Os4GeSi3 (R3)

Os4GeSi3 was derived from Ru4GeSi3 (R3; itself made from RuSi by substitution) by replacing Ru by Os.

Structure relaxed by LDA in the program GPAW. Relaxed separately: the machine-learned potential PET-OMat-S.

Computing times, on virtual CPUs of a shared server
Method | k-points | One run
LDA (GPAW) | 8×8×8 | 1.9 min on 4 CPUs
HSE06@PBE (GPAW) | 3×3×3 | 63 s on 2 CPUs
PET-OMat-S | n/a | under 1 s on 1 CPU
One run is the wall time to compute the 8-atom cell from scratch, at fixed geometry with those k-points, plus any analysis of its bands, orbitals and charges, which differs between methods.

Spin-orbit coupling is left out of the properties listed below, though the crystal holds Os.

data_Os4GeSi3
_symmetry_space_group_name_H-M 'R3'
_symmetry_Int_Tables_number 146
_cell_length_a 6.69
_cell_length_b 6.69
_cell_length_c 8.306
_cell_angle_alpha 90
_cell_angle_beta 90
_cell_angle_gamma 120
loop_
_atom_site_label
_atom_site_fract_x
_atom_site_fract_y
_atom_site_fract_z
Si1 0.1118 0.3922 0.0551
Ge1 0 0 0.8376
Os1 0 0 0.1269
Os2 0.3307 0.4142 0.2901

Property | LDA | PET-OMat-S
Band gap (eV) | 0.42 | n/a
Formation energy (eV/atom) | −0.254 | −0.232
Volume per atom (Å³) | 13.41 | 14.11
Bulk modulus (GPa) | n/a | 199

In LDA the gap is indirect; the valence edge is mainly Os d; the conduction edge is mainly Os d.

At 0 K, PET-OMat-S finds no imaginary vibration in a supercell of 64 atoms.